Crystal record: Hf2ZrCBN (Pm)

This crystal was derived from Hf2ZrCN2 (P3m1; itself made from HfN by substitution) by making a 1 + 1 superlattice of N and B (11-20) planes.

VASP relaxed the cell in PBEsol, with PBE PAW potentials (B, C, N, Zr_sv, Hf_pv), a 520 eV cutoff, Gaussian smearing of 0.1 eV. A copy was also relaxed with the machine-learned potential PET-OMat-S.

Computing times, on virtual CPUs of a shared server
Method | k-points | One run
PBEsol (VASP) | 10×6×4 | not given
r2SCAN (GPAW) | 10×6×4 | 14 min on 8 CPUs
PET-OMat-S | n/a | under 1 s on 1 CPU
One run is the wall time to compute the 12-atom cell from scratch, at fixed geometry with those k-points, plus any analysis of its bands, orbitals and charges, which differs between methods.

The density of states is a broadened average over interpolated bands, and can be 20% or more from the value at the Fermi level itself. The formation energy's elemental references include diamond-cubic C.

Formation energy (eV/atom): PBEsol gives −1.219, PET-OMat-S gives −1.146
Volume per atom (Å³): PBEsol gives 12.52, PET-OMat-S gives 12.87
Bulk modulus (GPa): PET-OMat-S gives 206
Density of states within 0.4 eV of E_F (states/eV per atom): PBEsol gives 0.19

It has no band gap in PBEsol.

At 0 K, PET-OMat-S finds no imaginary vibration in a supercell of 24 atoms.

Monoclinic, Pm (No. 6), with a = 5.698 Å, b = 3.277 Å, c = 8.046 Å, β = 90.1°
C 1a (0.000, 0, 0.496), 1b (0.500, 1/2, 0.497)
B 1a (0.333, 0, 0.837), 1a (0.667, 0, 0.165)
N 1b (0.836, 1/2, 0.839), 1b (0.164, 1/2, 0.166)
Zr 1a (0.669, 0, 0.664), 1b (0.162, 1/2, 0.662)
Hf 1a (0.999, 0, 0.001), 1b (0.501, 1/2, 0.001), 1a (0.331, 0, 0.335), 1b (0.838, 1/2, 0.336)